Relaxed structures from a DFT study of Au on Zr's site in ZrO2 (P21/c)

They can include metastable forms and reference structures, such as a clean host or a free molecule. Learned potentials proposed many of the starting structures, and made any amorphous part.

A periodic cell (AuO48Zr23, charge -1), relaxed in r2SCAN:
72
Lattice="6.0144 -5.2253 -5.2696 6.0144 5.2253 -5.2696 3.4302 0 10.5104" pbc="T T T"
O 8.498 0.809 -7.073
Zr 10.349 -0.194 -6.862
Zr 7.403 -2.764 -6.402
Zr 7.365 2.342 -6.397
O 9.107 -1.721 -6.092
O 10.922 1.263 -5.342
O 6.259 -1.282 -5.174
O 11.452 -1.249 -5.151
O 6.225 3.834 -5.176
O 8.097 1.768 -4.444
O 8.071 -3.285 -4.349
Zr 9.891 -2.349 -4.17
Zr 9.858 2.813 -4.194
Zr 4.711 -2.431 -4.119
Zr 6.931 0.201 -3.76
Zr 12.071 0.244 -3.752
O 8.711 -0.812 -3.482
O 5.344 1.269 -2.776
O 10.504 1.354 -2.741
O 5.159 -3.775 -2.637
O 5.877 -1.33 -2.549
O 11.006 -1.333 -2.523
O 5.705 3.739 -2.471
O 2.553 0.896 -1.816
O 7.668 0.855 -1.826
O 12.828 0.856 -1.814
O 7.657 -4.373 -1.629
Zr 14.531 -0.259 -1.595
Zr 4.275 -0.236 -1.55
Zr 9.401 -0.22 -1.541
Zr 6.486 -2.872 -1.152
Zr 6.482 2.382 -1.13
O 8.248 3.427 -0.875
O 3.073 -1.765 -0.848
O 8.237 -1.744 -0.844
O 4.899 1.273 -0.125
O 10.06 1.267 -0.132
O 5.401 -1.258 0.083
O 10.558 -1.269 0.096
Au 1.218 0.174 0.82
O 7.224 1.752 0.83
O 12.378 1.752 0.799
O 7.201 -3.418 0.873
Zr 8.958 -2.396 1.077
Zr 8.975 2.817 1.062
Zr 6.038 0.211 1.518
Zr 11.216 0.218 1.5
O 2.723 -0.768 1.704
O 12.923 -0.878 1.759
O 7.794 -0.849 1.786
O 7.809 4.373 1.764
O 9.652 -3.882 2.486
O 9.619 1.339 2.484
O 4.486 1.372 2.512
O 4.939 -1.345 2.712
O 10.112 -1.346 2.716
O 10.126 3.867 2.718
O 6.787 0.84 3.455
Zr 3.306 -0.172 3.714
Zr 8.528 -0.232 3.72
Zr 5.619 -2.813 4.146
Zr 5.622 2.383 4.155
O 7.379 -1.782 4.408
O 7.37 3.452 4.413
O 9.23 -3.991 5.091
O 9.21 1.24 5.118
O 4.053 1.267 5.144
O 4.537 -1.265 5.358
O 6.376 1.728 6.072
Zr 8.108 2.817 6.396
Zr 5.197 0.208 6.774
O 6.936 -0.896 7.057

A periodic cell (AuO48Zr23, charge +1), relaxed in r2SCAN:
72
Lattice="6.0144 -5.2253 -5.2696 6.0144 5.2253 -5.2696 3.4302 0 10.5104" pbc="T T T"
O 8.535 0.874 -7.055
Zr 10.204 -0.268 -6.758
Zr 7.361 2.411 -6.371
O 9.033 -1.795 -6.012
O 10.915 1.264 -5.431
O 11.369 -1.304 -5.157
O 6.246 -1.218 -5.157
O 6.262 4.149 -5.065
O 7.987 -3.608 -4.406
O 8.089 1.763 -4.434
Zr 9.852 2.776 -4.199
Zr 9.795 -2.446 -4.129
Zr 12.072 0.19 -3.774
Zr 6.911 0.227 -3.733
O 8.63 -0.896 -3.453
O 5.406 -3.976 -2.828
O 10.485 1.316 -2.784
O 5.347 1.382 -2.723
O 5.804 -1.363 -2.529
O 10.972 -1.369 -2.54
O 5.915 3.887 -2.509
O 12.793 0.869 -1.871
O 7.718 -4.336 -1.807
O 7.673 0.848 -1.809
O 2.513 0.873 -1.817
Zr 14.556 -0.145 -1.551
Zr 4.231 -0.212 -1.531
Zr 9.418 -0.226 -1.544
Zr 6.473 -2.78 -1.11
Zr 6.525 2.357 -1.059
O 3.079 -1.754 -0.816
O 8.225 -1.755 -0.837
O 8.231 3.498 -0.813
O 4.915 1.247 -0.091
O 10.064 1.261 -0.129
O 5.413 -1.292 0.101
O 10.558 -1.272 0.098
O 7.248 -3.517 0.758
O 7.262 1.718 0.816
O 12.4 1.711 0.797
Zr 8.976 -2.398 1.082
Zr 8.982 2.836 1.118
Zr 6.058 0.205 1.522
Zr 11.204 0.208 1.515
O 2.73 -0.858 1.822
O 7.779 -0.897 1.81
Au 0.988 0.089 1.786
O 7.78 4.342 1.801
O 12.928 -0.918 1.87
O 9.651 -3.898 2.438
O 4.486 1.321 2.53
O 9.653 1.336 2.504
O 4.949 -1.366 2.736
O 10.103 -1.355 2.729
O 10.108 3.884 2.766
O 6.823 0.891 3.421
Zr 8.543 -0.21 3.724
Zr 3.487 -0.247 3.79
Zr 10.71 -2.871 4.127
Zr 5.658 2.403 4.147
Zr 5.631 -2.857 4.157
O 7.296 -1.678 4.447
O 7.411 3.502 4.445
O 9.037 -3.772 4.932
O 4.082 1.265 5.126
O 9.211 1.33 5.135
O 4.548 -1.285 5.394
O 6.403 1.75 6.059
Zr 8.128 -2.408 6.3
Zr 8.117 2.853 6.344
Zr 5.232 0.219 6.778
O 6.935 -0.88 7.072

A periodic cell (AuO48Zr23, charge -2, atomic moments summing to 0.9 μB), relaxed in r2SCAN:
72
Lattice="6.0144 -5.2253 -5.2696 6.0144 5.2253 -5.2696 3.4302 0 10.5104" pbc="T T T"
O 8.499 0.809 -7.076
Zr 10.348 -0.2 -6.863
Zr 7.389 -2.798 -6.374
Zr 7.358 2.359 -6.397
O 9.116 -1.725 -6.124
O 10.939 1.247 -5.348
O 6.165 3.798 -5.262
O 6.263 -1.264 -5.178
O 11.457 -1.255 -5.162
O 8.061 -3.209 -4.376
O 8.092 1.777 -4.449
Zr 9.865 -2.352 -4.187
Zr 9.876 2.812 -4.186
Zr 4.733 -2.447 -4.136
Zr 6.929 0.208 -3.769
Zr 12.073 0.234 -3.755
O 8.721 -0.778 -3.49
O 5.343 1.273 -2.782
O 10.499 1.353 -2.743
O 5.161 -3.777 -2.631
O 5.89 -1.334 -2.554
O 10.994 -1.333 -2.53
O 5.707 3.734 -2.482
O 2.559 0.885 -1.828
O 7.664 0.855 -1.821
O 12.815 0.855 -1.825
O 7.678 -4.381 -1.604
Zr 4.276 -0.246 -1.559
Zr 14.548 -0.236 -1.579
Zr 9.402 -0.216 -1.544
Zr 6.49 -2.881 -1.155
Zr 6.473 2.381 -1.13
O 3.086 -1.774 -0.852
O 8.244 -1.751 -0.853
O 8.242 3.421 -0.859
O 4.901 1.264 -0.13
O 10.058 1.266 -0.131
O 5.412 -1.265 0.078
O 10.556 -1.266 0.095
O 7.223 1.752 0.83
O 12.373 1.758 0.807
O 7.204 -3.415 0.879
Au 1.226 0.134 0.855
Zr 8.97 -2.402 1.077
Zr 8.974 2.821 1.067
Zr 6.042 0.207 1.515
Zr 11.217 0.219 1.504
O 12.928 -0.868 1.747
O 2.806 -0.842 1.783
O 7.812 -0.841 1.772
O 7.811 4.375 1.766
O 9.662 -3.893 2.468
O 9.621 1.345 2.485
O 4.489 1.365 2.501
O 5.032 -1.356 2.729
O 10.114 -1.356 2.719
O 10.135 3.871 2.7
O 6.803 0.86 3.439
Zr 3.329 -0.199 3.713
Zr 8.536 -0.233 3.716
Zr 5.631 -2.82 4.148
Zr 5.618 2.387 4.142
O 7.36 -1.747 4.415
O 7.318 3.488 4.402
O 9.111 -3.899 5.025
O 9.206 1.229 5.114
O 4.064 1.271 5.14
O 4.531 -1.266 5.354
O 6.386 1.724 6.056
Zr 8.109 2.824 6.366
Zr 5.207 0.205 6.765
O 6.943 -0.896 7.051

A periodic cell (AuO48Zr23, atomic moments summing to 0.9 μB), relaxed in r2SCAN:
72
Lattice="6.0144 -5.2253 -5.2696 6.0144 5.2253 -5.2696 3.4302 0 10.5104" pbc="T T T"
O 8.529 0.893 -7.074
Zr 10.228 -0.257 -6.776
Zr 7.32 -2.863 -6.369
Zr 7.352 2.412 -6.364
O 9.056 -1.745 -6.051
O 10.922 1.27 -5.424
O 6.243 -1.217 -5.157
O 11.39 -1.283 -5.132
O 6.246 4.099 -5.06
O 8.057 -3.452 -4.462
O 8.093 1.762 -4.433
Zr 9.856 2.788 -4.197
Zr 9.8 -2.423 -4.148
Zr 12.073 0.195 -3.761
Zr 6.917 0.221 -3.74
O 8.653 -0.861 -3.448
O 5.395 -3.99 -2.82
O 10.492 1.328 -2.776
O 5.341 1.298 -2.749
O 5.819 -1.39 -2.534
O 10.98 -1.352 -2.515
O 5.743 3.761 -2.44
O 12.804 0.872 -1.855
O 7.734 -4.327 -1.81
O 2.529 0.869 -1.825
O 7.67 0.851 -1.808
Zr 4.243 -0.231 -1.542
Zr 9.414 -0.223 -1.537
Zr 14.566 -0.16 -1.53
Zr 6.482 -2.808 -1.118
Zr 6.495 2.348 -1.072
O 3.076 -1.755 -0.813
O 8.221 -1.749 -0.829
O 8.216 3.498 -0.823
O 4.916 1.247 -0.106
O 10.062 1.268 -0.129
O 5.418 -1.288 0.095
O 10.548 -1.273 0.106
O 7.247 -3.51 0.774
O 7.253 1.725 0.829
O 12.4 1.716 0.791
Zr 8.977 -2.399 1.091
Zr 8.969 2.84 1.111
Zr 6.055 0.21 1.523
Zr 11.199 0.217 1.518
O 2.744 -0.859 1.808
O 7.777 -0.895 1.813
O 12.9 -0.903 1.833
Au 0.996 0.076 1.78
O 7.786 4.349 1.81
O 9.658 -3.901 2.442
O 4.495 1.331 2.521
O 9.634 1.347 2.503
O 4.97 -1.362 2.739
O 10.099 -1.348 2.734
O 10.111 3.884 2.763
O 6.82 0.888 3.428
Zr 8.542 -0.21 3.728
Zr 3.472 -0.246 3.771
Zr 5.654 2.405 4.149
Zr 5.636 -2.854 4.159
O 7.305 -1.683 4.449
O 7.395 3.502 4.451
O 9.06 -3.782 4.94
O 4.076 1.262 5.124
O 9.209 1.321 5.132
O 4.539 -1.282 5.386
O 6.396 1.736 6.06
Zr 8.143 -2.429 6.307
Zr 8.11 2.847 6.369
Zr 5.228 0.211 6.778
O 6.928 -0.906 7.073

A periodic cell (AuO48Zr23, atomic moments summing to 0.9 μB), relaxed in r2SCAN:
72
Lattice="6.0144 -5.2253 -5.2696 6.0144 5.2253 -5.2696 3.4302 0 10.5104" pbc="T T T"
O 8.529 0.873 -7.065
Zr 10.215 -0.245 -6.782
Zr 7.281 -2.869 -6.369
Zr 7.321 2.438 -6.378
O 9.038 -1.774 -6.038
O 10.901 1.282 -5.422
O 11.373 -1.275 -5.17
O 6.24 -1.235 -5.157
O 6.208 3.963 -5.235
O 7.995 -3.521 -4.383
O 8.069 1.778 -4.438
Zr 9.822 2.814 -4.196
Zr 9.783 -2.418 -4.147
Zr 12.059 0.217 -3.769
Zr 6.897 0.234 -3.741
O 8.625 -0.866 -3.456
O 5.4 -3.938 -2.809
O 10.466 1.338 -2.784
O 5.336 1.39 -2.74
O 5.805 -1.35 -2.527
O 10.95 -1.35 -2.547
O 5.894 3.897 -2.541
O 12.776 0.857 -1.852
O 2.505 0.876 -1.82
O 7.654 0.864 -1.817
O 7.733 -4.318 -1.555
Zr 14.559 -0.18 -1.562
Zr 4.229 -0.206 -1.54
Zr 9.403 -0.207 -1.542
Zr 6.471 -2.773 -1.087
Zr 6.501 2.383 -1.088
O 3.065 -1.745 -0.832
O 8.21 -1.711 -0.812
O 8.239 3.471 -0.841
O 4.903 1.269 -0.108
O 10.059 1.278 -0.133
O 5.389 -1.261 0.098
O 10.544 -1.255 0.103
O 7.239 1.744 0.808
O 12.387 1.734 0.795
O 7.192 -3.423 0.854
Zr 8.967 -2.379 1.097
Zr 8.975 2.843 1.088
Zr 6.044 0.226 1.518
Zr 11.208 0.223 1.518
O 7.782 -0.852 1.802
O 12.927 -0.902 1.841
O 2.712 -0.817 1.811
Au 0.983 0.164 1.804
O 7.776 4.364 1.775
O 9.646 -3.889 2.447
O 4.468 1.339 2.523
O 9.637 1.35 2.498
O 4.953 -1.356 2.722
O 10.095 -1.352 2.735
O 10.117 3.888 2.697
O 6.802 0.896 3.421
Zr 8.529 -0.205 3.721
Zr 3.458 -0.223 3.782
Zr 5.624 -2.845 4.138
Zr 5.626 2.413 4.146
O 7.305 -1.691 4.43
O 7.321 3.53 4.425
O 9.041 -3.811 4.944
O 4.069 1.284 5.144
O 9.189 1.287 5.126
O 4.545 -1.261 5.363
O 6.403 1.745 6.044
Zr 8.129 -2.409 6.303
Zr 8.125 2.869 6.307
Zr 5.224 0.231 6.767
O 6.937 -0.872 7.058

A periodic cell (AuO48Zr23, charge -3), relaxed in r2SCAN:
72
Lattice="6.0144 -5.2253 -5.2696 6.0144 5.2253 -5.2696 3.4302 0 10.5104" pbc="T T T"
O 8.503 0.867 -7.167
Zr 10.312 -0.164 -6.878
Zr 7.349 -2.801 -6.426
Zr 7.337 2.402 -6.414
O 9.077 -1.658 -6.134
O 10.953 1.263 -5.362
O 6.214 3.868 -5.304
O 6.261 -1.227 -5.204
O 11.431 -1.229 -5.155
O 8.167 1.614 -4.618
O 8.055 -3.253 -4.524
Zr 9.857 -2.317 -4.228
Zr 9.859 2.797 -4.227
Zr 6.922 0.232 -3.8
Zr 12.097 0.247 -3.742
O 8.68 -0.837 -3.462
O 8.447 3.599 -3.024
O 5.372 1.312 -2.824
O 10.513 1.37 -2.772
O 5.184 -3.752 -2.648
O 5.9 -1.308 -2.567
O 10.989 -1.298 -2.541
O 5.66 3.779 -2.474
O 2.559 0.905 -1.865
O 7.707 0.932 -1.87
O 12.811 0.897 -1.821
O 7.72 -4.299 -1.588
Zr 4.28 -0.209 -1.588
Zr 9.405 -0.192 -1.556
Zr 14.603 -0.181 -1.522
Zr 6.478 -2.845 -1.161
Zr 6.525 2.452 -1.17
O 3.107 -1.78 -0.899
O 8.216 -1.687 -0.838
O 8.142 3.608 -0.626
O 4.948 1.323 -0.192
O 10.053 1.314 -0.156
O 5.389 -1.224 0.063
O 10.543 -1.237 0.073
O 7.255 1.755 0.805
O 12.38 1.793 0.762
O 7.205 -3.391 0.878
Zr 8.97 -2.37 1.06
Zr 8.98 2.878 1.11
Au 2.093 0.032 1.182
Zr 6.046 0.258 1.481
Zr 11.219 0.26 1.469
O 12.919 -0.831 1.716
O 7.791 -0.828 1.769
O 7.798 4.382 1.858
O 9.679 -3.874 2.425
O 4.509 1.413 2.469
O 9.613 1.369 2.483
O 4.974 -1.283 2.671
O 10.097 -1.323 2.685
O 10.168 3.914 2.664
O 6.817 0.917 3.406
Zr 3.312 -0.23 3.713
Zr 8.531 -0.2 3.698
Zr 5.635 -2.786 4.114
Zr 5.631 2.423 4.131
O 7.321 -1.671 4.394
O 7.296 3.566 4.421
O 9.087 -3.802 4.943
O 4.081 1.291 5.118
O 9.188 1.271 5.093
O 4.533 -1.245 5.322
O 6.415 1.762 6.031
Zr 8.194 -2.459 6.331
Zr 8.162 2.903 6.317
Zr 5.244 0.235 6.724
O 6.972 -0.868 7.019

A periodic cell (AuO96Zr47, charge -1), relaxed in r2SCAN:
144
Lattice="-4.2916 10.4506 -5.2504 -4.2916 -10.4506 -5.2504 -6.8758 0 10.5295" pbc="T T T"
O -8.898 -1.479 -7.693
O -6.932 -4.389 -7.047
O -6.944 0.857 -6.851
Zr -10.277 -0.192 -6.804
Zr -8.118 -2.841 -6.353
Zr -8.118 2.358 -6.368
O -6.353 -1.799 -6.106
O -6.368 3.495 -6.067
O -4.507 -9.211 -5.39
O -4.523 -3.961 -5.368
O -4.525 1.274 -5.353
O -4.522 6.475 -5.368
O -9.688 1.257 -5.296
O -9.179 -1.267 -5.108
O -7.354 -3.483 -4.405
O -7.39 1.803 -4.352
O -7.367 6.967 -4.418
Zr -5.621 -2.394 -4.156
Zr -5.587 -7.65 -4.085
Zr -10.764 -2.375 -4.149
Zr -5.634 2.832 -4.146
Zr -5.634 8.05 -4.084
Zr -8.527 -5.012 -3.716
Zr -3.377 -5.004 -3.729
Zr -8.534 0.23 -3.714
Zr -3.403 0.218 -3.742
Zr -8.534 5.44 -3.718
Zr -3.382 5.43 -3.728
O -6.786 -0.853 -3.456
O -6.792 -6.109 -3.432
O -11.956 -0.862 -3.415
O -6.797 4.369 -3.433
O -10.104 -3.879 -2.729
O -4.958 -3.871 -2.74
O -10.116 1.347 -2.697
O -4.957 1.338 -2.733
O -4.963 6.5 -2.745
O -5.142 -8.991 -2.603
O -4.435 -6.528 -2.51
O -9.629 -1.343 -2.497
O -4.467 -1.344 -2.506
O -9.627 3.881 -2.493
O -4.47 3.859 -2.506
O -7.782 -4.366 -1.792
O -2.625 -4.339 -1.809
O -7.791 0.849 -1.77
O -12.917 0.905 -1.774
O -2.627 0.86 -1.814
O -7.786 6.092 -1.784
Zr -6.037 -5.453 -1.516
Zr -11.198 -0.218 -1.504
Zr -6.043 -0.217 -1.519
Zr -6.045 5 -1.516
Zr -8.959 -2.833 -1.099
Zr -3.819 -2.834 -1.095
Zr -8.965 2.387 -1.082
Zr -3.799 2.391 -1.088
Zr -8.939 7.641 -1.087
O -7.233 -6.969 -0.801
O -12.386 -1.757 -0.813
O -7.226 -1.751 -0.821
O -2.086 -1.751 -0.809
O -2.05 3.445 -0.822
O -7.23 3.468 -0.812
O -7.235 8.726 -0.792
O -10.539 -3.952 -0.099
O -5.396 -3.956 -0.111
O -10.558 1.275 -0.075
O -5.391 1.268 -0.107
O -10.533 6.508 -0.099
O -5.395 6.488 -0.102
O -10.056 -6.488 0.134
O -4.917 -6.484 0.127
O -10.049 -1.267 0.119
O -4.912 -1.265 0.12
O -10.035 3.974 0.132
O -4.899 3.954 0.119
O -8.22 -8.696 0.848
O -8.214 -3.476 0.829
O -8.228 1.747 0.847
O -3.065 1.748 0.832
O -8.212 6.981 0.845
O -13.363 -3.482 0.85
Au -14.243 0.175 0.853
O -13.409 1.948 0.959
Zr -6.468 -7.623 1.118
Zr -11.621 -2.408 1.109
Zr -6.478 -2.39 1.111
Zr -6.48 2.825 1.11
Zr -11.589 2.867 1.149
Zr -9.386 -5 1.541
Zr -4.245 0.225 1.542
Zr -9.379 5.452 1.538
Zr -9.419 0.214 1.555
O -12.74 -0.769 1.738
O -7.657 -6.086 1.825
O -7.675 -0.869 1.815
O -2.544 -0.872 1.804
O -12.767 4.421 1.813
O -7.649 4.359 1.816
O -10.97 -3.887 2.531
O -5.814 -3.878 2.519
O -5.841 1.347 2.522
O -10.954 6.577 2.529
O -10.973 1.373 2.552
O -10.523 -1.348 2.742
O -5.35 -1.346 2.749
O -10.474 -6.558 2.76
O -10.469 3.894 2.77
O -5.329 3.873 2.751
O -10.488 9.106 2.761
O -8.643 -4.34 3.462
O -3.53 0.84 3.471
O -8.653 0.86 3.47
O -8.632 6.074 3.468
Zr -6.898 -5.419 3.736
Zr -12.16 -0.17 3.748
Zr -6.911 -0.216 3.74
Zr -6.892 4.997 3.74
Zr -12.075 -5.453 3.762
Zr -12.073 5.005 3.763
Zr -9.795 -7.989 4.153
Zr -9.847 -2.814 4.164
Zr -9.83 2.391 4.183
Zr -4.66 2.38 4.161
Zr -9.822 7.586 4.16
O -8.098 -1.74 4.441
O -8.083 3.474 4.446
O -8.066 -6.948 4.452
O -6.248 1.27 5.155
O -10.914 -6.493 5.384
O -10.932 -1.262 5.387
O -5.771 -1.26 5.383
O -10.906 3.949 5.396
O -10.956 9.059 5.381
O -9.081 -3.463 6.087
O -9.066 1.734 6.095
Zr -7.338 -2.4 6.358
Zr -7.336 2.828 6.37
Zr -5.101 0.226 6.798
O -8.529 -0.874 7.069
O -8.513 4.348 7.081
O -6.668 1.355 7.782
Zr -7.805 -0.257 8.967

A periodic cell (AuO96Zr47, charge +1), relaxed in r2SCAN:
144
Lattice="-4.2916 10.4506 -5.2504 -4.2916 -10.4506 -5.2504 -6.8758 0 10.5295" pbc="T T T"
Au -7.595 0.1 -8.717
O -9.191 1.261 -8.066
O -8.676 -1.33 -7.751
O -6.917 -4.333 -7.059
O -6.883 0.901 -7.046
Zr -10.386 -0.227 -6.744
Zr -8.076 -2.853 -6.296
Zr -8.134 2.454 -6.331
O -6.389 3.49 -6.052
O -6.368 -1.709 -6.048
O -4.697 -8.999 -5.554
O -4.538 -3.942 -5.36
O -9.688 1.284 -5.39
O -4.537 1.273 -5.352
O -4.525 6.544 -5.35
O -9.212 -1.267 -5.13
O -7.354 1.732 -4.452
O -7.344 -3.487 -4.411
O -7.356 6.979 -4.414
Zr -5.618 -7.631 -4.196
Zr -5.63 8.083 -4.151
Zr -10.783 -2.405 -4.124
Zr -5.613 -2.393 -4.125
Zr -5.633 2.848 -4.129
Zr -8.543 -5.022 -3.704
Zr -3.397 -5.008 -3.718
Zr -8.539 0.214 -3.718
Zr -3.389 0.232 -3.707
Zr -8.556 5.455 -3.699
Zr -3.397 5.463 -3.711
O -6.819 -6.102 -3.427
O -11.961 -0.882 -3.421
O -6.808 -0.872 -3.428
O -6.826 4.36 -3.426
O -10.122 -3.885 -2.712
O -4.959 -3.882 -2.721
O -10.117 1.337 -2.734
O -4.986 1.36 -2.73
O -4.97 6.619 -2.707
O -4.513 -6.595 -2.506
O -9.63 -1.347 -2.498
O -4.48 -1.342 -2.496
O -9.648 3.877 -2.478
O -4.495 3.908 -2.499
O -7.795 -4.353 -1.788
O -2.639 -4.357 -1.788
O -12.948 0.865 -1.794
O -7.796 0.87 -1.797
O -2.677 0.88 -1.811
O -7.799 6.101 -1.789
Zr -6.075 -5.44 -1.517
Zr -11.215 -0.217 -1.505
Zr -6.062 -0.215 -1.505
Zr -6.071 5.015 -1.5
Zr -8.968 -2.825 -1.083
Zr -3.809 -2.824 -1.082
Zr -8.982 2.387 -1.078
Zr -3.843 2.411 -1.087
Zr -8.998 7.606 -1.071
O -7.252 -6.953 -0.785
O -12.377 -1.758 -0.797
O -7.236 -1.746 -0.797
O -2.039 -1.741 -0.807
O -7.258 3.489 -0.797
O -2.151 3.552 -0.8
O -7.252 8.701 -0.795
O -10.555 -3.959 -0.088
O -5.388 -3.954 -0.096
O -10.561 1.26 -0.084
O -5.408 1.269 -0.097
O -10.56 6.47 -0.081
O -5.385 6.489 -0.085
O -10.068 -6.491 0.132
O -4.914 -6.492 0.131
O -10.056 -1.276 0.135
O -4.904 -1.267 0.135
O -4.934 3.955 0.133
O -10.1 3.928 0.164
O -8.216 -8.723 0.824
O -8.222 -3.497 0.847
O -8.226 1.734 0.839
O -3.077 1.737 0.822
O -8.228 6.956 0.844
O -13.383 -3.449 0.86
O -13.483 1.62 0.889
Zr -6.498 -7.625 1.123
Zr -11.613 -2.446 1.095
Zr -6.488 -2.401 1.126
Zr -6.498 2.83 1.121
Zr -11.676 2.795 1.163
Zr -9.4 0.212 1.539
Zr -4.256 0.221 1.537
Zr -9.42 5.437 1.549
Zr -9.397 -5.025 1.554
O -12.74 -0.851 1.844
O -7.674 -0.877 1.831
O -7.686 4.351 1.834
O -7.692 -6.137 1.869
O -2.51 -0.883 1.856
O -12.851 4.322 1.871
O -10.967 -3.897 2.536
O -5.848 -3.893 2.544
O -5.82 1.339 2.526
O -10.987 6.564 2.546
O -10.979 1.328 2.555
O -10.518 -6.59 2.763
O -10.505 -1.364 2.765
O -5.346 -1.35 2.767
O -10.516 3.869 2.771
O -5.353 3.881 2.757
O -10.51 9.106 2.801
O -8.663 -4.393 3.491
O -8.665 0.86 3.474
O -3.481 0.889 3.454
O -8.667 6.102 3.478
Zr -6.924 5.009 3.74
Zr -6.942 -5.488 3.785
Zr -12.071 -5.443 3.759
Zr -11.971 -0.243 3.812
Zr -6.925 -0.224 3.752
Zr -12.068 5.023 3.766
Zr -9.895 -8.101 4.164
Zr -9.817 -2.859 4.186
Zr -9.828 2.402 4.181
Zr -4.69 2.4 4.167
Zr -9.821 7.634 4.176
O -8.102 3.483 4.45
O -8.152 -7.013 4.54
O -8.101 -1.758 4.462
O -6.255 1.267 5.139
O -10.937 -6.46 5.394
O -10.899 -1.274 5.408
O -5.786 -1.281 5.4
O -10.943 3.98 5.4
O -10.922 9.378 5.477
O -9.082 -3.497 6.11
O -9.094 1.759 6.1
Zr -7.36 -2.389 6.402
Zr -7.354 2.836 6.371
Zr -5.107 0.21 6.787
O -8.537 -0.857 7.086
O -8.541 4.37 7.079
O -6.677 1.325 7.729
Zr -7.789 -0.146 9.014

A periodic cell (AuO96Zr47, charge -3), relaxed in r2SCAN:
144
Lattice="-4.2916 10.4506 -5.2504 -4.2916 -10.4506 -5.2504 -6.8758 0 10.5295" pbc="T T T"
O -8.934 -1.469 -7.681
O -6.894 -4.328 -7.089
Zr -10.286 -0.194 -6.801
O -6.904 0.878 -6.771
Zr -8.071 -2.801 -6.38
Zr -8.124 2.349 -6.358
O -6.374 3.494 -6.056
O -6.458 -1.661 -5.823
O -4.645 -9.065 -5.521
O -4.538 -3.935 -5.37
O -4.545 6.448 -5.378
O -4.516 1.248 -5.332
O -9.692 1.257 -5.284
O -9.196 -1.259 -5.091
O -7.331 -3.524 -4.4
O -7.344 6.973 -4.422
O -7.407 1.807 -4.31
Zr -10.752 -2.384 -4.153
Zr -5.534 -7.714 -4.126
Zr -5.624 -2.391 -4.088
Zr -5.636 2.811 -4.14
Zr -5.575 8.108 -4.14
Zr -3.382 5.421 -3.752
Zr -8.493 -5.028 -3.724
Zr -3.386 -5.003 -3.736
Zr -8.543 0.221 -3.689
Zr -3.382 0.214 -3.717
Zr -8.519 5.451 -3.727
O -6.78 -6.137 -3.416
O -11.943 -0.87 -3.421
O -6.824 -0.878 -3.355
O -6.786 4.375 -3.444
O -4.939 6.507 -2.781
O -10.088 -3.892 -2.747
O -4.95 -3.896 -2.717
O -10.123 1.341 -2.689
O -4.975 1.326 -2.725
O -5.129 -9.004 -2.587
O -4.409 -6.546 -2.52
O -9.637 -1.351 -2.476
O -4.48 -1.349 -2.492
O -4.478 3.848 -2.511
O -9.618 3.879 -2.501
O -7.772 -4.376 -1.782
O -2.614 -4.33 -1.815
O -12.939 0.863 -1.783
O -2.641 0.873 -1.817
O -7.773 6.094 -1.797
O -7.806 0.846 -1.736
Zr -6.027 -5.475 -1.529
Zr -11.223 -0.234 -1.481
Zr -6.053 -0.218 -1.49
Zr -6.023 5.02 -1.532
Zr -8.962 -2.848 -1.095
Zr -3.797 -2.829 -1.075
Zr -8.965 2.394 -1.079
Zr -3.789 2.392 -1.087
Zr -8.94 7.632 -1.092
O -7.229 -6.98 -0.799
O -12.368 -1.819 -0.839
O -7.236 -1.764 -0.799
O -2.156 -1.674 -0.794
O -7.224 3.477 -0.826
O -2.12 3.531 -0.794
O -7.249 8.729 -0.789
O -10.514 -3.995 -0.114
O -5.39 -3.959 -0.103
O -10.544 1.274 -0.08
O -5.389 1.278 -0.1
O -10.535 6.503 -0.103
O -5.358 6.513 -0.139
O -10.058 -6.51 0.131
O -4.91 -6.487 0.121
O -10.073 -1.278 0.138
O -4.93 -1.262 0.132
O -10.046 3.965 0.126
O -4.911 3.968 0.117
O -8.214 -8.695 0.848
O -8.222 -3.482 0.841
O -8.224 1.755 0.849
O -3.067 1.751 0.836
O -13.454 1.985 0.837
O -8.198 6.965 0.817
Zr -6.461 -7.629 1.119
Zr -11.643 -2.469 1.107
Zr -6.485 -2.399 1.116
Zr -6.479 2.827 1.102
Zr -11.634 2.858 1.114
Au -13.396 0.032 1.252
Zr -9.387 -5.026 1.54
Zr -4.236 0.224 1.539
Zr -9.391 5.457 1.534
Zr -9.425 0.216 1.557
O -7.646 -6.083 1.809
O -7.671 -0.865 1.809
O -2.547 -0.863 1.805
O -12.778 4.419 1.805
O -7.655 4.352 1.795
O -13.047 -1.656 2.289
O -10.95 -3.902 2.527
O -5.805 -3.881 2.517
O -5.84 1.345 2.515
O -10.971 6.587 2.525
O -10.964 1.377 2.558
O -5.352 -1.351 2.745
O -10.495 -1.318 2.74
O -5.337 3.868 2.75
O -10.465 9.115 2.713
O -10.486 -6.572 2.756
O -10.483 3.894 2.764
O -8.627 6.082 3.395
O -8.636 -4.342 3.46
O -3.541 0.836 3.475
O -8.643 0.867 3.464
Zr -6.904 -5.438 3.738
Zr -6.91 -0.214 3.729
Zr -6.92 4.996 3.721
Zr -12.079 -5.458 3.767
Zr -12.17 -0.266 3.785
Zr -12.075 4.992 3.758
Zr -9.861 -8.064 4.165
Zr -9.842 -2.817 4.162
Zr -9.849 2.377 4.177
Zr -4.663 2.383 4.158
Zr -9.867 7.607 4.156
O -8.068 -6.954 4.413
O -8.101 -1.734 4.442
O -8.098 3.478 4.445
O -6.239 1.261 5.134
O -10.976 9.057 5.261
O -10.92 -6.454 5.374
O -10.924 -1.285 5.401
O -5.769 -1.267 5.361
O -10.909 3.924 5.392
O -9.008 6.771 5.937
O -9.08 -3.468 6.077
O -9.057 1.716 6.081
Zr -7.344 -2.38 6.365
Zr -7.337 2.821 6.366
Zr -5.095 0.21 6.778
O -8.527 -0.881 7.093
O -8.535 4.296 7.114
O -6.66 1.329 7.733
Zr -7.739 -0.214 9.037
